Crystal record: VFe2Cd (Fm-3m)

This crystal was modelled from VFe2Al (Fm-3m) by replacing Al by Cd.

VASP relaxed the cell in PBEsol, with PBE PAW potentials (V_sv, Fe, Cd), a 500 eV cutoff, Gaussian smearing of 0.1 eV. A copy was also relaxed with LDA (ABINIT).

Computing times, on virtual CPUs of a shared Intel Xeon server
Method | k-points | One run
PBEsol (VASP) | 11×11×11 | not given
LDA (ABINIT) | 11×11×11 | 4.6 min on 16 CPUs
r2SCAN (VASP) | 11×11×11 | not given
One run is the wall time to compute the 4-atom cell from scratch, at fixed geometry with those k-points, plus any analysis of its bands, orbitals and charges, which differs between methods.

A machine-learned potential finds that this structure, once disturbed, distorts and gains at least 64 meV per atom. The Fermi velocity is from interpolated bands, which at times puts it 10 to 20% too low. The density of states is a broadened average over interpolated bands, and can be 20% or more from the value at the Fermi level itself. Bulk VFe2Cd was computed with parallel spins. At its relaxed geometry under PBEsol, one antiparallel start ends within 15 meV per magnetic atom, so the true order is left open.

The crystal is cubic (Fm-3m). Its primitive cell in extended XYZ format, in Å:
4
Lattice="0 2.9485 2.9485 2.9485 0 2.9485 2.9485 2.9485 0" pbc="T T T"
Cd 0 0 0
V 2.949 2.949 2.949
Fe 1.474 1.474 1.474
Fe 4.423 4.423 4.423

Property | Method and value
Formation energy (eV/atom) | LDA gives 0.232
Spin moment per atom (μB) | LDA gives 0.25
Volume per atom (Å³) | LDA gives 12.32
Density of states at E_F (states/eV per atom) | LDA gives 0.85
Mean Fermi velocity (10⁵ m/s) | LDA gives 1.8

LDA in the program GPAW has no result, as it didn't converge within the allowed steps.

At 0 K, PBEsol finds no imaginary vibration at the zone centre. In PBEsol it is unstable against its elements.